Relaxed structures from a DFT study of Se on O's site in ZrO2 (P21/c)

They can include metastable forms and reference structures, such as a clean host or a free molecule. Learned potentials proposed many of the starting structures, and made any amorphous part.

A periodic cell (O47SeZr24, charge +2), relaxed in HSE06:
72
Lattice="6.0144 -5.2253 -5.2696 6.0144 5.2253 -5.2696 3.4302 0 10.5104" pbc="T T T"
O 8.522 0.851 -7.08
Zr 10.205 -0.268 -6.793
Zr 7.348 2.367 -6.387
Zr 7.313 -2.844 -6.349
O 9.061 -1.798 -6.053
O 10.775 1.269 -5.329
O 11.418 -1.255 -5.188
O 6.201 3.915 -5.187
O 6.269 -1.326 -5.097
O 8.15 -3.671 -4.416
O 8 1.831 -4.41
Zr 9.9 -2.386 -4.2
Zr 9.706 2.851 -4.097
Zr 12.061 0.21 -3.76
Zr 6.927 0.205 -3.738
O 8.746 -0.693 -3.573
O 5.343 1.348 -2.753
O 5.389 -3.947 -2.672
O 10.502 1.35 -2.733
O 10.982 -1.352 -2.536
O 5.717 -1.307 -2.478
O 5.826 3.882 -2.537
Se 8.247 -3.096 -2.293
O 12.859 0.912 -1.909
O 2.482 0.893 -1.832
O 7.682 0.853 -1.818
Zr 14.521 -0.251 -1.59
Zr 9.446 -0.16 -1.589
Zr 4.182 -0.15 -1.522
Zr 6.517 2.394 -1.131
Zr 6.124 -2.729 -0.983
O 8.16 -1.822 -0.838
O 3.039 -1.721 -0.763
O 8.205 3.593 -0.795
O 4.956 1.307 -0.154
O 10.099 1.258 -0.148
O 10.469 -1.301 0.09
O 5.304 -1.241 0.171
O 7.231 -3.613 0.62
O 7.303 1.708 0.745
O 12.429 1.67 0.79
Zr 8.974 -2.461 1.103
Zr 8.981 2.825 1.092
Zr 0.754 0.075 1.433
Zr 6.147 0.232 1.503
Zr 11.199 0.178 1.503
O 7.782 -0.988 1.813
O 12.922 -0.93 1.828
O 7.75 4.293 1.831
O 2.542 -0.829 1.961
O 9.614 -3.91 2.49
O 4.687 1.293 2.454
O 9.654 1.309 2.474
O 10.121 -1.39 2.748
O 10.091 3.859 2.73
O 4.955 -1.374 2.771
O 6.903 0.871 3.413
Zr 8.564 -0.252 3.728
Zr 3.533 -0.289 3.758
Zr 5.665 2.367 4.125
Zr 5.67 -2.863 4.171
O 7.368 -1.738 4.495
O 7.318 3.497 4.459
O 9.198 -3.996 5.142
O 4.081 1.232 5.125
O 9.217 1.224 5.115
O 4.558 -1.306 5.382
O 6.38 1.692 6.038
Zr 8.067 2.769 6.344
Zr 8.082 -2.393 6.377
Zr 5.188 0.195 6.786
O 6.874 -0.906 7.102

A periodic cell (O47SeZr24, charge +1, net moment 1 μB), relaxed in HSE06:
72
Lattice="6.0144 -5.2253 -5.2696 6.0144 5.2253 -5.2696 3.4302 0 10.5104" pbc="T T T"
O 8.54 0.884 -7.095
Zr 10.258 -0.205 -6.796
Zr 7.315 -2.795 -6.373
Zr 7.357 2.402 -6.397
O 9.044 -1.728 -6.091
O 10.804 1.347 -5.383
O 6.242 -1.262 -5.157
O 11.323 -1.288 -5.165
O 6.262 3.974 -5.185
O 8.064 -3.481 -4.407
O 8.04 1.805 -4.419
Zr 9.809 -2.396 -4.185
Zr 9.777 2.823 -4.154
Zr 6.907 0.221 -3.755
Zr 12.058 0.196 -3.79
O 8.643 -0.848 -3.484
O 5.435 -3.817 -2.773
O 10.472 1.305 -2.758
O 5.347 1.381 -2.767
O 10.962 -1.364 -2.552
O 5.753 -1.26 -2.546
O 5.846 3.894 -2.545
O 12.817 0.792 -1.865
O 7.608 0.775 -1.794
O 2.475 0.905 -1.825
Zr 9.392 -0.233 -1.566
Zr 14.57 -0.23 -1.611
Zr 4.185 -0.133 -1.55
Zr 6.288 -2.579 -1.066
Zr 6.533 2.386 -1.144
O 8.433 3.243 -0.967
Se 7.412 -4.863 -0.908
O 8.197 -1.837 -0.902
O 3.05 -1.708 -0.81
O 10.116 1.216 -0.128
O 4.928 1.303 -0.146
O 10.522 -1.291 0.076
O 5.325 -1.185 0.095
O 12.426 1.713 0.774
O 7.235 1.804 0.792
O 7.095 -3.267 0.946
Zr 9.011 2.807 1.042
Zr 8.953 -2.389 1.07
Zr 0.876 0.184 1.441
Zr 11.215 0.2 1.502
Zr 6.113 0.267 1.476
O 7.857 -0.773 1.722
O 12.966 -0.856 1.799
O 7.802 4.331 1.758
O 2.666 -0.778 1.865
O 9.613 -3.87 2.456
O 4.507 1.31 2.497
O 9.656 1.351 2.476
O 5.086 -1.436 2.665
O 10.106 -1.344 2.716
O 10.129 3.884 2.693
O 6.784 0.839 3.431
Zr 3.737 -0.309 3.71
Zr 8.539 -0.204 3.697
Zr 5.684 -2.927 4.125
Zr 5.653 2.426 4.146
O 7.394 -1.781 4.379
O 7.384 3.472 4.412
O 9.206 -3.967 5.089
O 4.131 1.244 5.12
O 9.212 1.272 5.098
O 4.632 -1.296 5.343
O 6.396 1.77 6.066
Zr 8.094 -2.378 6.32
Zr 8.112 2.835 6.332
Zr 5.203 0.24 6.766
O 6.91 -0.85 7.045

A periodic cell (O47SeZr24), relaxed in HSE06:
72
Lattice="6.0144 -5.2253 -5.2696 6.0144 5.2253 -5.2696 3.4302 0 10.5104" pbc="T T T"
O 8.545 0.869 -7.094
Zr 10.295 -0.199 -6.823
Zr 7.324 -2.799 -6.362
Zr 7.371 2.396 -6.394
O 9.053 -1.719 -6.09
O 10.813 1.354 -5.382
O 11.341 -1.266 -5.173
O 6.263 3.96 -5.19
O 6.243 -1.266 -5.15
O 8.079 -3.489 -4.42
O 8.053 1.786 -4.425
Zr 9.823 -2.384 -4.191
Zr 9.796 2.819 -4.151
Zr 12.106 0.246 -3.821
Zr 6.909 0.215 -3.748
O 8.635 -0.869 -3.46
O 5.354 -3.826 -2.8
O 5.345 1.335 -2.776
O 10.477 1.305 -2.755
O 10.966 -1.363 -2.555
O 5.767 3.798 -2.606
O 5.765 -1.278 -2.534
O 7.618 0.79 -1.795
O 12.804 0.756 -1.832
O 2.484 0.904 -1.824
Zr 9.41 -0.233 -1.559
Zr 14.573 -0.233 -1.598
Zr 4.197 -0.134 -1.55
Se 7.361 -4.815 -1.157
Zr 6.55 2.409 -1.147
Zr 6.313 -2.567 -1.033
O 8.483 3.198 -0.949
O 8.185 -1.783 -0.843
O 3.064 -1.724 -0.829
O 4.94 1.322 -0.153
O 10.124 1.205 -0.121
O 10.524 -1.3 0.078
O 5.313 -1.159 0.116
O 12.41 1.728 0.776
O 7.221 1.835 0.814
Zr 9.016 2.806 1.043
O 7.045 -3.185 1.084
Zr 8.912 -2.394 1.095
Zr 0.891 0.174 1.467
Zr 11.216 0.191 1.503
Zr 6.103 0.278 1.495
O 7.873 -0.72 1.73
O 7.838 4.384 1.717
O 12.947 -0.861 1.771
O 2.686 -0.812 1.821
O 9.617 -3.873 2.474
O 4.501 1.317 2.503
O 9.661 1.353 2.486
O 5.08 -1.426 2.678
O 10.098 -1.35 2.724
O 10.135 3.88 2.698
O 6.779 0.837 3.449
Zr 3.691 -0.323 3.729
Zr 8.538 -0.201 3.701
Zr 5.685 -2.924 4.114
Zr 5.63 2.423 4.152
O 7.403 -1.794 4.363
O 7.387 3.448 4.388
O 9.207 -3.972 5.091
O 4.108 1.237 5.134
O 9.216 1.265 5.102
O 4.642 -1.295 5.353
O 6.38 1.764 6.067
Zr 8.089 -2.387 6.326
Zr 8.109 2.814 6.319
Zr 5.195 0.237 6.769
O 6.916 -0.845 7.041

A periodic cell (O47SeZr24, charge -1, net moment 1 μB), relaxed in HSE06:
72
Lattice="6.0144 -5.2253 -5.2696 6.0144 5.2253 -5.2696 3.4302 0 10.5104" pbc="T T T"
O 8.553 0.894 -7.127
Zr 10.281 -0.219 -6.793
Zr 7.349 -2.849 -6.415
Zr 7.356 2.382 -6.4
O 9.055 -1.705 -6.066
O 10.778 1.276 -5.326
O 11.402 -1.283 -5.161
O 6.24 3.961 -5.172
O 6.268 -1.303 -5.124
O 8.238 -3.736 -4.772
O 8.07 1.746 -4.514
Zr 9.804 -2.449 -4.192
Zr 9.76 2.812 -4.124
Zr 6.911 0.24 -3.75
Zr 12.036 0.193 -3.76
O 8.632 -0.837 -3.486
O 5.32 -3.87 -2.755
O 5.344 1.37 -2.789
O 10.498 1.321 -2.745
O 10.965 -1.355 -2.534
O 5.736 -1.268 -2.485
O 5.824 3.899 -2.536
Se 8.312 -3.43 -2.106
O 2.553 0.97 -1.989
O 7.734 1.02 -1.952
O 12.851 0.867 -1.872
Zr 14.561 -0.227 -1.575
Zr 9.339 -0.258 -1.546
Zr 4.184 -0.157 -1.537
Zr 11.674 2.317 -1.106
Zr 6.501 2.411 -1.147
Zr 6.247 -2.711 -0.979
O 3.011 -1.685 -0.8
O 8.198 3.568 -0.758
O 7.912 -1.261 -0.499
O 4.976 1.299 -0.205
O 10.095 1.214 -0.14
O 10.489 -1.348 0.069
O 5.237 -1.228 0.18
O 7.331 1.673 0.72
O 7.196 -3.493 0.792
O 12.424 1.67 0.78
Zr 8.915 -2.374 1.059
Zr 8.981 2.826 1.094
Zr 0.883 0.233 1.495
Zr 6.193 0.182 1.46
Zr 11.208 0.185 1.504
O 12.921 -0.921 1.814
O 7.76 4.303 1.824
O 2.561 -0.945 1.94
O 7.752 -1.032 2.008
O 4.749 1.268 2.395
O 9.619 -3.883 2.469
O 9.658 1.329 2.477
O 10.129 -1.336 2.712
O 10.103 3.887 2.72
O 5.006 -1.415 2.76
O 6.937 0.899 3.4
Zr 3.535 -0.368 3.737
Zr 8.562 -0.259 3.763
Zr 5.668 2.354 4.096
O 7.344 3.513 4.431
O 7.34 -1.733 4.516
O 9.205 -3.947 5.122
O 4.175 1.166 5.133
O 9.225 1.261 5.114
O 4.566 -1.364 5.387
O 6.444 1.701 5.986
Zr 8.105 2.834 6.325
Zr 8.096 -2.384 6.374
Zr 5.207 0.223 6.737
O 6.878 -0.912 7.081

A periodic cell (O47SeZr24, charge -2), relaxed in HSE06:
72
Lattice="6.0144 -5.2253 -5.2696 6.0144 5.2253 -5.2696 3.4302 0 10.5104" pbc="T T T"
O 8.555 0.904 -7.121
Zr 10.344 -0.199 -6.795
Zr 7.369 -2.852 -6.412
Zr 7.362 2.387 -6.391
O 9.075 -1.706 -6.078
O 10.723 1.278 -5.29
O 11.419 -1.315 -5.161
O 6.229 3.973 -5.17
O 6.274 -1.292 -5.137
O 8.235 -3.709 -4.768
O 8.05 1.772 -4.493
Zr 9.808 -2.438 -4.211
Zr 9.77 2.817 -4.116
Zr 6.917 0.238 -3.751
Zr 12.049 0.194 -3.783
O 8.646 -0.816 -3.505
O 5.249 -3.852 -2.775
O 5.339 1.345 -2.794
O 10.5 1.329 -2.734
O 5.808 3.841 -2.562
O 5.744 -1.284 -2.488
O 10.977 -1.343 -2.545
Se 8.338 -3.39 -2.124
O 2.56 0.956 -1.985
O 12.853 0.87 -1.87
O 7.724 0.998 -1.944
Zr 9.346 -0.266 -1.552
Zr 14.566 -0.215 -1.565
Zr 4.197 -0.183 -1.545
Zr 11.663 2.32 -1.11
Zr 6.493 2.387 -1.146
Zr 6.247 -2.775 -0.981
O 3.01 -1.679 -0.791
O 8.206 3.503 -0.76
O 7.928 -1.26 -0.495
O 4.971 1.274 -0.206
O 10.094 1.205 -0.135
O 10.503 -1.349 0.064
O 5.246 -1.242 0.178
O 7.317 1.66 0.736
O 7.182 -3.452 0.821
O 12.414 1.683 0.771
Zr 8.918 -2.363 1.053
Zr 8.976 2.811 1.098
Zr 6.176 0.175 1.471
Zr 11.229 0.188 1.516
Zr 0.881 0.246 1.569
O 12.931 -0.912 1.795
O 7.781 4.321 1.8
O 7.757 -1.015 2.003
O 2.551 -0.935 1.951
O 4.762 1.289 2.391
O 9.625 -3.884 2.469
O 9.658 1.327 2.485
O 10.127 -1.337 2.703
O 10.104 3.885 2.725
O 4.984 -1.401 2.765
O 6.934 0.896 3.413
Zr 3.481 -0.357 3.743
Zr 8.565 -0.257 3.76
Zr 5.664 2.357 4.093
O 7.348 3.507 4.413
O 7.335 -1.726 4.502
O 9.202 -3.931 5.118
O 4.168 1.168 5.14
O 9.225 1.261 5.113
O 4.547 -1.36 5.392
O 6.437 1.7 5.986
Zr 8.109 2.835 6.318
Zr 8.109 -2.383 6.359
Zr 5.205 0.22 6.739
O 6.877 -0.918 7.075

A periodic cell (O47SeZr24, charge +6), relaxed in DD-RSH-CAM:
72
Lattice="6.0144 -5.2253 -5.2696 6.0144 5.2253 -5.2696 3.4302 0 10.5104" pbc="T T T"
O 8.605 0.958 -7.176
Zr 10.261 -0.209 -6.884
Zr 7.304 -2.789 -6.39
Zr 7.35 2.359 -6.39
O 9.069 -1.66 -5.987
O 11.54 -1.215 -5.307
O 10.798 1.27 -5.306
O 6.181 3.881 -5.204
O 6.237 -1.288 -5.132
Zr 10.142 -2.336 -4.468
O 8.063 1.665 -4.46
O 8.095 -3.461 -4.289
Zr 9.677 2.847 -4.086
Zr 6.797 0.231 -3.756
Zr 12.133 0.23 -3.743
O 8.535 -1.264 -3.327
O 5.535 -3.987 -2.655
O 5.373 1.301 -2.739
O 10.524 1.354 -2.726
Se 8.202 -2.762 -2.6
O 10.995 -1.282 -2.644
O 5.833 3.836 -2.597
O 5.787 -1.382 -2.488
O 12.947 1.013 -2.005
O 7.779 0.845 -1.937
O 2.546 0.955 -1.788
Zr 14.551 -0.232 -1.596
Zr 4.159 -0.214 -1.523
Zr 9.54 -0.089 -1.507
Zr 6.633 2.354 -1.185
O 8.289 -1.808 -0.972
Zr 6.137 -2.77 -0.921
O 8.248 3.541 -0.779
O 2.971 -1.664 -0.665
O 4.986 1.278 -0.07
O 10.165 1.258 -0.113
O 10.494 -1.306 0.103
O 5.294 -1.293 0.157
O 7.339 -3.666 0.467
O 7.352 1.637 0.67
O 12.515 1.621 0.706
Zr 9.032 -2.519 1.066
Zr 8.992 2.812 1.13
Zr 0.777 -0.005 1.392
Zr 6.263 0.117 1.436
Zr 11.234 0.212 1.527
O 7.798 -1.014 1.758
O 12.895 -0.962 1.867
O 7.765 4.272 1.851
O 2.528 -0.785 2.027
O 9.683 -3.892 2.485
O 9.638 1.303 2.501
O 10.102 3.868 2.744
O 10.069 -1.353 2.766
O 4.935 -1.303 2.754
O 3.75 1.737 2.751
O 6.587 0.915 3.258
Zr 8.538 -0.225 3.723
Zr 3.562 -0.361 3.864
Zr 5.721 -2.846 4.17
Zr 5.661 2.479 4.226
O 7.34 -1.648 4.516
O 7.285 3.565 4.505
O 9.282 -3.98 5.112
O 9.176 1.231 5.109
O 4.104 1.198 5.174
O 4.575 -1.336 5.413
O 6.407 1.667 6.009
Zr 8.1 -2.412 6.349
Zr 8.059 2.779 6.35
Zr 5.221 0.18 6.815
O 6.897 -0.952 7.173

A periodic cell (O47SeZr24, charge +5, net moment 1 μB), relaxed in DD-RSH-CAM:
72
Lattice="6.0144 -5.2253 -5.2696 6.0144 5.2253 -5.2696 3.4302 0 10.5104" pbc="T T T"
O 8.602 0.929 -7.153
Zr 10.233 -0.258 -6.834
Zr 7.317 -2.772 -6.385
Zr 7.35 2.356 -6.403
O 9.078 -1.721 -5.954
O 11.511 -1.241 -5.252
O 10.769 1.263 -5.293
O 6.168 3.888 -5.195
O 6.249 -1.296 -5.105
O 8.061 1.674 -4.47
Zr 10.166 -2.445 -4.359
O 8.104 -3.454 -4.211
Zr 9.666 2.838 -4.075
Zr 12.109 0.225 -3.751
Zr 6.783 0.26 -3.767
O 8.497 -1.209 -3.321
O 5.346 1.317 -2.785
O 10.509 1.32 -2.732
O 5.531 -3.981 -2.631
O 10.934 -1.311 -2.605
O 5.819 3.848 -2.581
Se 8.133 -2.677 -2.54
O 5.73 -1.351 -2.467
O 12.931 1 -2.001
O 7.769 0.893 -1.95
O 2.512 0.951 -1.792
Zr 14.538 -0.239 -1.594
Zr 4.144 -0.196 -1.525
Zr 9.519 -0.072 -1.492
Zr 6.623 2.381 -1.186
Zr 6.081 -2.739 -0.891
O 8.168 -1.699 -0.93
O 8.25 3.569 -0.787
O 2.976 -1.675 -0.678
O 5.012 1.289 -0.184
O 10.162 1.289 -0.118
O 10.458 -1.283 0.091
O 5.259 -1.264 0.196
O 7.293 -3.648 0.477
O 12.521 1.608 0.723
O 7.323 1.669 0.696
Zr 8.99 -2.46 1.068
Zr 8.981 2.831 1.114
Zr 0.759 0.003 1.415
Zr 6.168 0.212 1.514
Zr 11.231 0.202 1.52
O 7.751 -1.023 1.809
O 12.884 -0.982 1.887
O 7.737 4.269 1.856
O 2.529 -0.785 2.009
O 9.656 -3.883 2.448
O 4.579 1.323 2.455
O 9.677 1.312 2.477
O 10.081 3.874 2.742
O 4.956 -1.385 2.782
O 10.097 -1.362 2.751
O 6.874 0.908 3.347
Zr 8.543 -0.233 3.711
Zr 3.601 -0.325 3.798
Zr 5.655 2.394 4.114
Zr 5.73 -2.851 4.171
O 7.355 -1.68 4.54
O 7.262 3.57 4.487
O 9.303 -3.983 5.122
O 9.2 1.242 5.098
O 4.045 1.266 5.059
O 4.57 -1.289 5.406
O 6.368 1.66 5.98
Zr 8.021 2.779 6.318
Zr 8.09 -2.398 6.363
Zr 5.199 0.201 6.798
O 6.86 -0.945 7.165

A periodic cell (O47SeZr24, charge +4), relaxed in DD-RSH-CAM:
72
Lattice="6.0144 -5.2253 -5.2696 6.0144 5.2253 -5.2696 3.4302 0 10.5104" pbc="T T T"
O 8.593 0.925 -7.146
Zr 10.231 -0.261 -6.812
Zr 7.334 -2.777 -6.359
Zr 7.35 2.355 -6.4
O 9.067 -1.716 -5.948
O 10.787 1.268 -5.316
O 11.475 -1.257 -5.22
O 6.177 3.911 -5.182
O 6.226 -1.289 -5.099
O 8.073 1.672 -4.476
O 8.128 -3.489 -4.276
Zr 10.095 -2.49 -4.292
Zr 9.684 2.834 -4.089
Zr 12.1 0.213 -3.778
Zr 6.788 0.263 -3.749
O 8.425 -1.16 -3.31
O 5.34 1.344 -2.782
O 10.505 1.291 -2.753
O 5.481 -3.962 -2.661
O 10.926 -1.336 -2.592
O 5.826 3.882 -2.562
Se 8.223 -2.678 -2.459
O 5.686 -1.313 -2.465
O 12.925 0.992 -2.012
O 7.764 0.937 -1.942
O 2.507 0.957 -1.814
Zr 14.538 -0.236 -1.599
Zr 4.144 -0.185 -1.514
Zr 9.498 -0.085 -1.502
Zr 6.594 2.406 -1.172
Zr 6.112 -2.721 -0.945
O 8.103 -1.645 -0.856
O 8.238 3.596 -0.777
O 2.973 -1.669 -0.68
O 5.007 1.296 -0.186
O 10.156 1.283 -0.133
O 10.45 -1.288 0.09
O 5.266 -1.261 0.193
O 7.303 -3.673 0.456
O 12.509 1.603 0.727
O 7.346 1.658 0.683
Zr 8.986 -2.463 1.069
Zr 8.985 2.835 1.105
Zr 0.767 0.062 1.411
Zr 6.198 0.204 1.488
Zr 11.228 0.192 1.52
O 7.762 -1.056 1.848
O 12.884 -0.985 1.893
O 7.73 4.255 1.858
O 2.533 -0.789 2.008
O 9.647 -3.896 2.436
O 4.686 1.238 2.427
O 9.685 1.31 2.469
O 10.076 3.872 2.742
O 4.956 -1.429 2.779
O 10.116 -1.367 2.761
O 6.931 0.916 3.346
Zr 8.557 -0.245 3.722
Zr 3.615 -0.335 3.776
Zr 5.676 2.373 4.091
Zr 5.73 -2.869 4.167
O 7.341 -1.681 4.545
O 7.268 3.574 4.487
O 4.061 1.264 5.034
O 9.279 -3.973 5.111
O 9.211 1.253 5.1
O 4.568 -1.291 5.401
O 6.38 1.661 5.972
Zr 8.031 2.797 6.321
Zr 8.077 -2.392 6.375
Zr 5.2 0.209 6.788
O 6.836 -0.947 7.166

A periodic cell (O47SeZr24, charge +3, net moment 1 μB), relaxed in DD-RSH-CAM:
72
Lattice="6.0144 -5.2253 -5.2696 6.0144 5.2253 -5.2696 3.4302 0 10.5104" pbc="T T T"
O 8.555 0.892 -7.125
Zr 10.206 -0.263 -6.811
Zr 7.322 -2.797 -6.368
Zr 7.355 2.366 -6.396
O 9.066 -1.768 -6.015
O 10.779 1.276 -5.329
O 11.438 -1.235 -5.203
O 6.186 3.91 -5.177
O 6.25 -1.312 -5.101
O 8.042 1.767 -4.446
O 8.131 -3.551 -4.292
Zr 10.004 -2.395 -4.234
Zr 9.699 2.851 -4.101
Zr 12.093 0.218 -3.767
Zr 6.896 0.221 -3.745
O 8.658 -0.842 -3.48
O 5.358 1.341 -2.772
O 10.518 1.321 -2.752
O 5.428 -3.952 -2.674
O 10.988 -1.344 -2.556
O 5.702 -1.32 -2.476
O 5.817 3.885 -2.547
Se 8.263 -2.96 -2.361
O 12.905 0.961 -1.965
O 7.721 0.904 -1.869
O 2.494 0.925 -1.817
Zr 14.534 -0.245 -1.592
Zr 9.47 -0.129 -1.58
Zr 4.173 -0.158 -1.524
Zr 6.548 2.397 -1.152
Zr 6.106 -2.727 -0.968
O 8.122 -1.756 -0.888
O 8.217 3.598 -0.784
O 3.011 -1.685 -0.721
O 4.976 1.313 -0.169
O 10.137 1.273 -0.154
O 10.438 -1.294 0.083
O 5.289 -1.243 0.177
O 7.263 -3.631 0.54
O 12.475 1.635 0.747
O 7.319 1.693 0.711
Zr 8.975 -2.459 1.082
Zr 8.982 2.83 1.094
Zr 0.757 0.066 1.429
Zr 6.171 0.229 1.489
Zr 11.212 0.19 1.497
O 7.773 -1.015 1.819
O 7.752 4.282 1.845
O 12.898 -0.962 1.856
O 2.537 -0.806 1.983
O 4.691 1.273 2.44
O 9.641 -3.893 2.453
O 9.677 1.313 2.458
O 10.083 3.869 2.74
O 4.948 -1.401 2.777
O 10.111 -1.374 2.752
O 6.924 0.903 3.367
Zr 8.56 -0.241 3.722
Zr 3.575 -0.321 3.77
Zr 5.681 2.37 4.108
Zr 5.701 -2.869 4.166
O 7.353 -1.698 4.522
O 7.299 3.537 4.477
O 9.262 -3.986 5.119
O 4.072 1.249 5.071
O 9.232 1.235 5.097
O 4.558 -1.296 5.395
O 6.386 1.669 5.999
Zr 8.055 2.777 6.335
Zr 8.079 -2.384 6.369
Zr 5.198 0.202 6.789
O 6.854 -0.926 7.139

A periodic cell (O47SeZr24, charge +2), relaxed in DD-RSH-CAM:
72
Lattice="6.0144 -5.2253 -5.2696 6.0144 5.2253 -5.2696 3.4302 0 10.5104" pbc="T T T"
O 8.543 0.881 -7.106
Zr 10.202 -0.273 -6.798
Zr 7.354 2.368 -6.389
Zr 7.325 -2.853 -6.348
O 9.039 -1.767 -6.033
O 10.772 1.269 -5.335
O 11.398 -1.257 -5.184
O 6.19 3.919 -5.175
O 6.251 -1.326 -5.083
O 8.156 -3.69 -4.51
O 8.018 1.815 -4.423
Zr 9.866 -2.4 -4.205
Zr 9.697 2.868 -4.091
Zr 12.062 0.197 -3.761
Zr 6.931 0.207 -3.74
O 8.723 -0.723 -3.536
O 5.361 1.349 -2.766
O 5.398 -3.948 -2.683
O 10.507 1.337 -2.739
O 10.964 -1.357 -2.527
O 5.701 -1.315 -2.465
O 5.814 3.889 -2.531
Se 8.278 -3.113 -2.199
O 2.513 0.929 -1.887
O 12.864 0.92 -1.927
O 7.686 0.859 -1.824
Zr 14.516 -0.251 -1.588
Zr 9.458 -0.136 -1.6
Zr 4.179 -0.147 -1.525
Zr 6.515 2.4 -1.131
Zr 6.099 -2.737 -0.978
O 8.169 -1.852 -0.85
O 8.202 3.593 -0.777
O 3.02 -1.686 -0.73
O 4.965 1.307 -0.165
O 10.117 1.266 -0.154
O 10.444 -1.297 0.105
O 5.294 -1.242 0.18
O 7.219 -3.604 0.627
O 7.308 1.702 0.729
O 12.445 1.649 0.764
Zr 8.972 -2.465 1.126
Zr 8.978 2.824 1.096
Zr 0.765 0.098 1.415
Zr 6.152 0.24 1.497
Zr 11.201 0.181 1.5
O 7.778 -0.993 1.81
O 7.742 4.283 1.841
O 12.901 -0.958 1.852
O 2.535 -0.82 1.985
O 4.695 1.289 2.449
O 9.626 -3.915 2.48
O 9.671 1.308 2.462
O 10.076 3.86 2.743
O 4.943 -1.385 2.779
O 10.1 -1.385 2.761
O 6.92 0.891 3.382
Zr 8.562 -0.247 3.728
Zr 3.544 -0.306 3.779
Zr 5.675 2.363 4.121
Zr 5.681 -2.866 4.17
O 7.355 -1.716 4.507
O 7.306 3.517 4.476
O 9.2 -3.993 5.124
O 4.11 1.231 5.134
O 9.242 1.227 5.098
O 4.549 -1.311 5.399
O 6.413 1.663 6.001
Zr 8.066 2.778 6.346
Zr 8.077 -2.389 6.375
Zr 5.201 0.2 6.781
O 6.861 -0.934 7.125

A periodic cell (O47SeZr24, charge +1, net moment 1 μB), relaxed in DD-RSH-CAM:
72
Lattice="6.0144 -5.2253 -5.2696 6.0144 5.2253 -5.2696 3.4302 0 10.5104" pbc="T T T"
O 8.565 0.916 -7.125
Zr 10.256 -0.21 -6.791
Zr 7.32 -2.796 -6.374
Zr 7.364 2.4 -6.403
O 9.026 -1.7 -6.061
O 10.808 1.364 -5.395
O 11.303 -1.282 -5.15
O 6.245 3.968 -5.173
O 6.228 -1.268 -5.144
O 8.062 1.776 -4.453
O 8.084 -3.515 -4.436
Zr 9.802 -2.398 -4.185
Zr 9.772 2.821 -4.16
Zr 6.912 0.224 -3.761
Zr 12.05 0.187 -3.783
O 8.623 -0.883 -3.455
O 5.459 -3.81 -2.793
O 10.484 1.297 -2.768
O 5.363 1.379 -2.784
O 10.945 -1.371 -2.54
O 5.736 -1.245 -2.535
O 5.828 3.897 -2.537
O 12.836 0.824 -1.897
O 2.495 0.941 -1.859
O 7.631 0.81 -1.838
Zr 9.391 -0.233 -1.568
Zr 14.562 -0.235 -1.615
Zr 4.174 -0.127 -1.549
Zr 6.542 2.383 -1.15
Zr 6.285 -2.556 -1.065
Se 7.401 -4.822 -0.893
O 8.175 -1.774 -0.857
O 8.431 3.243 -0.935
O 3.027 -1.672 -0.782
O 4.942 1.307 -0.161
O 10.139 1.212 -0.137
O 10.514 -1.297 0.09
O 5.313 -1.186 0.107
O 12.451 1.685 0.747
O 7.251 1.764 0.765
O 7.118 -3.3 0.913
Zr 9.002 2.804 1.04
Zr 8.963 -2.373 1.076
Zr 0.873 0.177 1.433
Zr 11.226 0.205 1.501
Zr 6.112 0.268 1.479
O 12.947 -0.886 1.831
O 7.832 -0.813 1.762
O 7.779 4.302 1.777
O 2.647 -0.804 1.893
O 9.628 -3.87 2.439
O 4.517 1.295 2.488
O 9.676 1.345 2.462
O 5.07 -1.444 2.675
O 10.097 -1.339 2.729
O 10.112 3.887 2.705
O 6.814 0.876 3.399
Zr 3.728 -0.325 3.718
Zr 8.537 -0.207 3.7
Zr 5.688 -2.931 4.127
Zr 5.661 2.418 4.145
O 7.374 -1.752 4.409
O 7.361 3.507 4.442
O 9.225 -3.972 5.071
O 4.157 1.24 5.105
O 9.23 1.274 5.082
O 4.617 -1.299 5.355
O 6.419 1.738 6.036
Zr 8.088 -2.372 6.321
Zr 8.104 2.837 6.336
Zr 5.206 0.242 6.761
O 6.889 -0.878 7.074

A periodic cell (O47SeZr24), relaxed in DD-RSH-CAM:
72
Lattice="6.0144 -5.2253 -5.2696 6.0144 5.2253 -5.2696 3.4302 0 10.5104" pbc="T T T"
O 8.563 0.897 -7.121
Zr 10.288 -0.199 -6.825
Zr 7.33 -2.8 -6.365
Zr 7.377 2.392 -6.397
O 9.04 -1.693 -6.061
O 10.824 1.37 -5.395
O 11.331 -1.255 -5.163
O 6.247 3.954 -5.178
O 6.229 -1.272 -5.133
O 8.073 1.757 -4.455
O 8.1 -3.515 -4.448
Zr 9.821 -2.378 -4.191
Zr 9.79 2.819 -4.152
Zr 6.915 0.218 -3.751
Zr 12.111 0.254 -3.821
O 8.618 -0.901 -3.434
O 5.366 -3.831 -2.823
O 5.357 1.329 -2.791
O 10.491 1.295 -2.767
O 5.749 3.796 -2.594
O 10.948 -1.371 -2.541
O 5.75 -1.27 -2.519
O 12.821 0.782 -1.857
O 2.505 0.935 -1.854
O 7.64 0.819 -1.831
Zr 9.409 -0.236 -1.56
Zr 14.567 -0.235 -1.598
Zr 4.189 -0.136 -1.548
Se 7.371 -4.792 -1.18
Zr 6.554 2.398 -1.151
Zr 6.312 -2.546 -1.022
O 8.468 3.215 -0.921
O 3.043 -1.697 -0.804
O 8.168 -1.741 -0.809
O 4.952 1.327 -0.167
O 10.141 1.205 -0.134
O 10.513 -1.306 0.092
O 5.3 -1.159 0.128
O 12.428 1.699 0.748
O 7.234 1.8 0.788
Zr 9.008 2.803 1.044
O 7.056 -3.198 1.061
Zr 8.908 -2.382 1.103
Zr 0.897 0.173 1.45
Zr 11.222 0.194 1.503
Zr 6.106 0.278 1.499
O 7.822 4.36 1.736
O 12.925 -0.892 1.802
O 2.672 -0.837 1.839
O 7.855 -0.746 1.766
O 9.631 -3.875 2.457
O 4.513 1.307 2.492
O 9.677 1.349 2.474
O 5.068 -1.431 2.692
O 10.084 -1.346 2.741
O 10.117 3.883 2.711
O 6.8 0.871 3.424
Zr 3.693 -0.336 3.733
Zr 8.53 -0.203 3.706
Zr 5.692 -2.928 4.114
Zr 5.637 2.417 4.153
O 7.384 -1.767 4.395
O 7.368 3.48 4.417
O 9.227 -3.969 5.072
O 4.13 1.232 5.12
O 9.232 1.266 5.088
O 4.622 -1.297 5.365
O 6.401 1.734 6.04
Zr 8.081 -2.387 6.332
Zr 8.103 2.816 6.323
Zr 5.2 0.24 6.766
O 6.897 -0.872 7.069
